Computed properties of La3TiAl2O9 (P-3m1)

This crystal was derived from LaAlO3 (Pm-3m) by replacing 33.3% of the Al by Ti in an ordered pattern.

PBE: plane-wave DFT (VASP), gave the structure
SevenNet-0: machine-learned potential, relaxed for itself

Computing times, on virtual CPUs of a shared server
Method | k-points | One run
PBE (VASP) | 7×7×5 | 3.3 min on 6 CPUs
SevenNet-0 | n/a | under 1 s on 1 CPU
One run is the wall time to compute the 15-atom cell from scratch, at fixed geometry with those k-points, plus any analysis of its bands, orbitals and charges, which differs between methods.

The density of states is a broadened average over interpolated bands, and can be 20% or more from the value at the Fermi level itself. The orbitals' densities at the program's own Fermi level add up to more than the PBE density of states. Two such values in three are over 10% too low, and some by half. PBE often misses the gap of magnetic compounds like this one. The spins were started parallel, and another order may lie lower.

data_La3TiAl2O9
_symmetry_space_group_name_H-M 'P-3m1'
_symmetry_Int_Tables_number 164
_cell_length_a 5.462
_cell_length_b 5.462
_cell_length_c 6.695
_cell_angle_alpha 90
_cell_angle_beta 90
_cell_angle_gamma 120
loop_
_atom_site_label
_atom_site_fract_x
_atom_site_fract_y
_atom_site_fract_z
O1 0.3421 0.1711 0.173
O2 0 0.5 0.5
Ti1 0 0 0
Al1 0.6667 0.3333 0.3389
La1 0.3333 0.6667 0.1682
La2 0 0 0.5

Property | PBE | SevenNet-0
Formation energy (eV/atom) | −3.244 | −3.290
Spin moment per atom (μB) | 0.06 | n/a
Volume per atom (Å³) | 11.53 | 11.51
Bulk modulus (GPa) | n/a | 175
Density of states within 0.4 eV of E_F (states/eV per atom) | 0.28 | n/a

It has no band gap in PBE, and the states at the Fermi level are mainly Ti d.

At 0 K, SevenNet-0 finds it unstable, with imaginary vibration at the zone centre (down to 76i cm⁻¹). Its PBE energy of mixing from LaAlO3 and LaTiO3 in the Pm-3m structure is +30 meV/atom.